Relaxed structures: In2SSe2

The amount of Pb in a sheet of In2SSe2 was varied, by putting it in place of one In atom (next to 1 S and 3 Se) in cells of 20 and 10 atoms. In each cell the atoms and the in-plane lattice relaxed.

A sheet of In2SSe2, relaxed in PBEsol (GPAW):
10
Lattice="6.8553 0 0 0 3.8569 0 0 0 19.4417" pbc="T T F"
Se 4.492 0 6.542
Se 1.024 1.928 6.515
In 2.236 0 7.829
In 5.647 1.928 7.919
Se 0.375 0 9.737
S 3.818 1.928 9.709
In 4.438 0 11.486
In 0.976 1.928 11.669
S 5.586 1.928 12.73
Se 2.257 0 12.939

Pb substituting for In (next to 1 S and 3 Se) in a sheet of In2SSe2, 12.5% Pb, spin-polarized, relaxed in PBEsol (GPAW):
20
Lattice="0 -7.7568 0 6.8589 3.8784 0 0 0 19.4417" pbc="T T F"
Se 1.21 -1.939 6.421
Se 1.015 -5.818 6.54
Se 4.461 -3.855 6.503
Se 4.461 -0.023 6.503
In 2.233 -3.891 7.868
In 5.623 -1.939 7.9
In 2.233 0.012 7.868
Pb 5.721 1.939 7.959
S 3.798 -1.939 9.698
Se 0.335 -3.88 9.762
Se 0.335 0.002 9.762
S 3.52 1.939 9.794
In 4.446 -3.839 11.5
In 4.446 -0.039 11.5
In 1.149 -5.818 11.603
In 0.96 -1.939 11.685
S 5.7 -1.939 12.664
S 5.547 1.939 12.691
Se 2.268 -3.839 12.965
Se 2.268 -0.04 12.965

Pb substituting for In (next to 1 S and 3 Se) in a sheet of In2SSe2, 25% Pb, relaxed in PBEsol (GPAW):
10
Lattice="6.8081 0 0 0 3.9136 0 0 0 19.4417" pbc="T T F"
Se 4.378 0 6.31
Se 1.205 1.957 6.545
Pb 5.605 1.957 7.818
In 2.329 0 7.993
S 3.151 1.957 9.638
Se 6.624 0 9.836
In 1.203 1.957 11.434
In 4.735 0 11.791
Se 2.361 0 12.819
S 5.854 1.957 12.892
